Relaxed structures: MgWO4

In MgWO4, one Mg atom in 4 was replaced by Cu, Ag or In. All runs used one cell of 24 atoms, in which the atoms and the lattice relaxed.

MgWO4 (P2/c), relaxed in r2SCAN+D3(BJ)-ATM:
{"group": "P2/c", "cell": {"a": 4.673, "b": 5.672, "c": 4.913, "beta": 90.46}, "sites": [["Mg", "2e", 0, 0.171, 0.75], ["O", "4g", 0.2427, 0.1222, 0.0991], ["O", "4g", 0.2834, 0.3927, 0.5636], ["W", "2f", 0.5, 0.3171, 0.25]]}

Cu substituting for Mg in MgWO4 (P2/c), 1 in 4, spin-polarized, relaxed in r2SCAN:
24
Lattice="-4.5853 0 -4.8907 4.7638 0 -4.9088 4.6746 -5.715 -0.0091" pbc="T T T"
W 2.494 -3.879 -8.579
Mg 0.16 -0.975 -8.563
O 3.702 -4.972 -7.776
O 3.486 -2.249 -7.669
O 1.449 -3.477 -7.055
O 1.274 -0.736 -6.884
Cu 4.786 -4.751 -6.134
W 2.462 -1.822 -6.118
O -1.051 -0.736 -5.365
O 3.64 -0.692 -5.376
O -1.226 -3.477 -5.195
O 3.436 -3.47 -5.214
O 1.41 -2.243 -4.594
O 6.086 -2.249 -4.599
O 5.87 -4.972 -4.491
O 1.21 -5.016 -4.418
W 2.404 -3.907 -3.679
Mg 0.063 -0.975 -3.686
O 3.598 -5.016 -2.94
O 3.399 -2.243 -2.764
O 1.373 -3.47 -2.145
O 1.169 -0.692 -1.983
Mg 4.697 -4.737 -1.234
W 2.346 -1.822 -1.241

Cu substituting for Mg in MgWO4 (P2/c), 1 in 4, spin-polarized, relaxed in PBEsol:
24
Lattice="-4.5914 0 -4.9024 4.7507 0 -4.9023 4.671 -5.6981 0" pbc="T T T"
W 2.475 -3.862 -8.579
Mg 0.141 -0.966 -8.561
O 3.681 -4.97 -7.791
O 3.47 -2.241 -7.675
O 1.435 -3.456 -7.046
O 1.257 -0.717 -6.87
Cu 4.771 -4.75 -6.128
W 2.452 -1.824 -6.119
O -1.058 -0.717 -5.386
O 3.633 -0.692 -5.376
O -1.236 -3.456 -5.21
O 3.435 -3.462 -5.22
O 1.403 -2.245 -4.589
O 6.071 -2.241 -4.58
O 5.861 -4.97 -4.465
O 1.199 -5.003 -4.415
W 2.395 -3.888 -3.677
Mg 0.058 -0.966 -3.695
O 3.592 -5.003 -2.939
O 3.388 -2.245 -2.765
O 1.356 -3.462 -2.133
O 1.158 -0.692 -1.978
Mg 4.691 -4.723 -1.226
W 2.338 -1.824 -1.235

Cu substituting for Mg in MgWO4 (P2/c), 1 in 4, spin-polarized, relaxed in r2SCAN+D3(BJ)-ATM:
24
Lattice="-4.5763 0 -4.885 4.7488 0 -4.8978 4.6626 -5.6991 -0.0064" pbc="T T T"
W 2.482 -3.87 -8.563
Mg 0.155 -0.97 -8.549
O 3.689 -4.964 -7.761
O 3.477 -2.244 -7.655
O 1.439 -3.467 -7.04
O 1.266 -0.73 -6.874
Cu 4.77 -4.742 -6.121
W 2.453 -1.816 -6.106
O -1.05 -0.73 -5.355
O 3.628 -0.686 -5.363
O -1.223 -3.467 -5.188
O 3.427 -3.46 -5.204
O 1.4 -2.237 -4.584
O 6.064 -2.244 -4.586
O 5.851 -4.964 -4.481
O 1.204 -5.006 -4.412
W 2.396 -3.897 -3.672
Mg 0.061 -0.97 -3.679
O 3.588 -5.006 -2.932
O 3.392 -2.237 -2.759
O 1.365 -3.46 -2.139
O 1.164 -0.686 -1.98
Mg 4.684 -4.725 -1.229
W 2.339 -1.816 -1.237

Cu substituting for Mg in MgWO4 (P2/c), 1 in 4, spin-polarized, relaxed in HSE06:
24
Lattice="-4.5864 0 -4.875 4.787 0 -4.9137 4.6867 -5.7234 -0.0193" pbc="T T T"
W 2.519 -3.882 -8.575
Mg 0.179 -0.992 -8.558
O 3.722 -4.969 -7.783
O 3.503 -2.254 -7.662
O 1.478 -3.481 -7.055
O 1.296 -0.752 -6.88
Cu 4.812 -4.741 -6.137
W 2.48 -1.83 -6.119
O -1.045 -0.752 -5.356
O 3.656 -0.707 -5.386
O -1.228 -3.481 -5.181
O 3.444 -3.469 -5.207
O 6.121 -2.254 -4.613
O 1.432 -2.246 -4.598
O 5.902 -4.969 -4.492
O 1.228 -5.009 -4.411
W 2.419 -3.905 -3.68
Mg 0.072 -0.992 -3.678
O 3.609 -5.009 -2.95
O 3.405 -2.246 -2.763
O 1.393 -3.469 -2.154
O 1.182 -0.707 -1.975
Mg 4.712 -4.732 -1.243
W 2.357 -1.83 -1.242

Ag substituting for Mg in MgWO4 (P2/c), 1 in 4, spin-polarized, relaxed in r2SCAN:
24
Lattice="-4.6413 0 -4.9286 4.8433 0 -4.9663 4.7423 -5.7859 -0.0188" pbc="T T T"
W 2.548 -3.902 -8.667
Mg 0.172 -1.012 -8.704
O 3.747 -5.085 -7.99
O 3.565 -2.315 -7.729
O 1.526 -3.538 -7.107
O 1.338 -0.819 -7.046
Ag 4.869 -4.831 -6.203
W 2.506 -1.849 -6.183
O 3.696 -0.697 -5.487
O -1.274 -3.538 -5.262
O -1.086 -0.819 -5.323
O 3.466 -3.427 -5.217
O 6.172 -2.315 -4.677
O 1.438 -2.229 -4.662
O 1.252 -5.031 -4.468
O 5.99 -5.085 -4.416
W 2.447 -3.925 -3.72
Mg 0.08 -1.012 -3.665
O 3.642 -5.031 -2.972
O 3.456 -2.229 -2.778
O 1.428 -3.427 -2.223
O 1.198 -0.697 -1.953
Mg 4.768 -4.771 -1.256
W 2.388 -1.849 -1.257

Ag substituting for Mg in MgWO4 (P2/c), 1 in 4, spin-polarized, relaxed in PBEsol:
24
Lattice="-4.6391 0 -4.9273 4.8372 0 -4.9613 4.7382 -5.7731 -0.017" pbc="T T T"
W 2.542 -3.883 -8.661
Mg 0.165 -1.005 -8.695
O 3.734 -5.083 -7.984
O 3.56 -2.31 -7.73
O 1.519 -3.52 -7.096
O 1.329 -0.808 -7.031
Ag 4.862 -4.826 -6.197
W 2.503 -1.853 -6.18
O 3.696 -0.694 -5.487
O -1.272 -3.52 -5.265
O -1.082 -0.808 -5.33
O 3.472 -3.422 -5.223
O 6.164 -2.31 -4.664
O 1.439 -2.233 -4.651
O 1.245 -5.021 -4.461
O 5.99 -5.083 -4.411
W 2.443 -3.909 -3.717
Mg 0.082 -1.005 -3.666
O 3.641 -5.021 -2.973
O 3.447 -2.233 -2.783
O 1.415 -3.422 -2.211
O 1.191 -0.694 -1.946
Mg 4.763 -4.759 -1.253
W 2.383 -1.853 -1.254

Ag substituting for Mg in MgWO4 (P2/c), 1 in 4, spin-polarized, relaxed in r2SCAN+D3(BJ)-ATM:
24
Lattice="-4.6308 0 -4.9233 4.8276 0 -4.9565 4.7292 -5.7686 -0.0166" pbc="T T T"
W 2.537 -3.891 -8.653
Mg 0.168 -1.006 -8.692
O 3.733 -5.075 -7.977
O 3.555 -2.309 -7.717
O 1.516 -3.527 -7.093
O 1.331 -0.812 -7.037
Ag 4.852 -4.82 -6.191
W 2.495 -1.842 -6.173
O 3.684 -0.69 -5.476
O -1.27 -3.527 -5.257
O -1.085 -0.812 -5.313
O 3.458 -3.416 -5.208
O 6.149 -2.309 -4.666
O 1.428 -2.222 -4.653
O 1.246 -5.02 -4.462
O 5.971 -5.075 -4.406
W 2.438 -3.915 -3.713
Mg 0.079 -1.006 -3.658
O 3.631 -5.02 -2.965
O 3.449 -2.222 -2.774
O 1.418 -3.416 -2.218
O 1.193 -0.69 -1.95
Mg 4.754 -4.76 -1.252
W 2.381 -1.842 -1.254

Ag substituting for Mg in MgWO4 (P2/c), 1 in 4, spin-polarized, relaxed in HSE06:
24
Lattice="-4.6367 0 -4.9019 4.8666 0 -4.9657 4.7517 -5.8024 -0.0319" pbc="T T T"
W 2.577 -3.909 -8.65
Mg 0.196 -1.039 -8.679
O 3.775 -5.075 -7.964
O 3.583 -2.322 -7.714
O 1.555 -3.545 -7.1
O 1.362 -0.837 -7.028
Ag 4.895 -4.84 -6.199
W 2.528 -1.86 -6.174
O 3.713 -0.714 -5.482
O -1.075 -0.837 -5.307
O -1.267 -3.545 -5.234
O 3.478 -3.435 -5.21
O 6.208 -2.322 -4.684
O 1.462 -2.236 -4.657
O 1.273 -5.028 -4.458
O 6.016 -5.075 -4.435
W 2.462 -3.928 -3.716
Mg 0.091 -1.039 -3.655
O 3.651 -5.028 -2.975
O 3.462 -2.236 -2.776
O 1.446 -3.435 -2.223
O 1.211 -0.714 -1.951
Mg 4.78 -4.771 -1.265
W 2.396 -1.86 -1.258

In substituting for Mg in MgWO4 (P2/c), 1 in 4, relaxed in r2SCAN:
24
Lattice="-4.6467 0 -4.9816 4.8305 0 -5.0022 4.7386 -5.7066 -0.0103" pbc="T T T"
Mg 0.139 -0.998 -8.793
W 2.53 -3.842 -8.741
O 3.737 -5.048 -8.056
O 3.548 -2.275 -7.782
O 1.5 -3.471 -7.168
O 1.273 -0.727 -7.063
In 4.853 -4.72 -6.25
W 2.471 -1.819 -6.247
O 3.683 -0.695 -5.545
O -1.043 -0.727 -5.417
O -1.271 -3.471 -5.312
O 3.488 -3.425 -5.283
O 6.159 -2.275 -4.718
O 1.451 -2.227 -4.698
O 1.232 -4.977 -4.5
O 5.97 -5.048 -4.444
W 2.438 -3.885 -3.749
Mg 0.091 -0.998 -3.687
O 3.644 -4.977 -2.998
O 3.425 -2.227 -2.8
O 1.389 -3.425 -2.215
O 1.194 -0.695 -1.953
Mg 4.762 -4.707 -1.258
W 2.406 -1.819 -1.252

In substituting for Mg in MgWO4 (P2/c), 1 in 4, relaxed in PBEsol:
24
Lattice="-4.6531 0 -4.9759 4.8423 0 -5.0011 4.7477 -5.7043 -0.0126" pbc="T T T"
Mg 0.143 -1.001 -8.792
W 2.539 -3.837 -8.736
O 3.747 -5.048 -8.061
O 3.559 -2.282 -7.779
O 1.511 -3.467 -7.16
O 1.277 -0.732 -7.062
In 4.866 -4.713 -6.248
W 2.477 -1.822 -6.245
O 3.693 -0.691 -5.551
O -1.04 -0.732 -5.409
O -1.275 -3.467 -5.311
O 3.493 -3.416 -5.281
O 6.173 -2.282 -4.717
O 1.459 -2.228 -4.693
O 1.233 -4.974 -4.494
O 5.985 -5.048 -4.436
W 2.445 -3.877 -3.748
Mg 0.093 -1.001 -3.68
O 3.656 -4.974 -3.001
O 3.43 -2.228 -2.802
O 1.396 -3.416 -2.215
O 1.196 -0.691 -1.945
Mg 4.771 -4.702 -1.26
W 2.413 -1.822 -1.25

In substituting for Mg in MgWO4 (P2/c), 1 in 4, relaxed in r2SCAN+D3(BJ)-ATM:
24
Lattice="-4.6367 0 -4.9743 4.8171 0 -4.9919 4.7269 -5.6924 -0.0088" pbc="T T T"
Mg 0.137 -0.995 -8.778
W 2.521 -3.833 -8.725
O 3.726 -5.04 -8.039
O 3.54 -2.27 -7.768
O 1.492 -3.461 -7.153
O 1.268 -0.722 -7.053
In 4.84 -4.71 -6.238
W 2.463 -1.813 -6.234
O 3.673 -0.689 -5.532
O -1.042 -0.722 -5.404
O -1.266 -3.461 -5.304
O 3.48 -3.415 -5.273
O 6.139 -2.27 -4.707
O 1.443 -2.223 -4.688
O 1.227 -4.969 -4.493
O 5.954 -5.04 -4.436
W 2.431 -3.876 -3.742
Mg 0.089 -0.995 -3.68
O 3.636 -4.969 -2.99
O 3.419 -2.223 -2.796
O 1.382 -3.415 -2.211
O 1.19 -0.689 -1.951
Mg 4.749 -4.697 -1.255
W 2.399 -1.813 -1.249
